Relaxed structures: InAs

Biaxial strain was applied to InAs in the (11-20) plane. Positive strain is tensile. The atoms and the rest of the lattice relaxed, so that the only stress is the imposed one.

InAs (P63mc), -2.4% biaxial strain in the (11-20) plane, relaxed in LDA (VASP):
{"group": "Cmc2_1", "cell": {"a": 4.351, "b": 7.199, "c": 6.833}, "sites": [["As", "4a", 0, 0.3236, 0.6232], ["In", "4a", 0, 0.3368, 0.0013]]}

InAs (P63mc), -1.2% biaxial strain in the (11-20) plane, relaxed in LDA (VASP):
{"group": "Cmc2_1", "cell": {"a": 4.302, "b": 7.287, "c": 6.917}, "sites": [["As", "4a", 0, 0.3296, 0.6242], ["In", "4a", 0, 0.334, 0.0003]]}

InAs (P63mc), +1.2% biaxial strain in the (11-20) plane, relaxed in LDA (VASP):
{"group": "Cmc2_1", "cell": {"a": 4.219, "b": 7.464, "c": 7.085}, "sites": [["As", "4a", 0, 0.3361, 0.126], ["In", "4a", 0, 0.3332, 0.4985]]}

InAs (P63mc), +2.4% biaxial strain in the (11-20) plane, relaxed in LDA (VASP):
{"group": "Cmc2_1", "cell": {"a": 4.186, "b": 7.553, "c": 7.169}, "sites": [["As", "4a", 0, 0.3385, 0.1267], ["In", "4a", 0, 0.3329, 0.4978]]}

InAs (P63mc), +2.4% biaxial strain in the (11-20) plane, other dimensions held, relaxed in LDA (VASP):
{"group": "Cmc2_1", "cell": {"a": 4.259, "b": 7.553, "c": 7.169}, "sites": [["As", "4a", 0, 0.3363, 0.1259], ["In", "4a", 0, 0.3332, 0.4986]]}
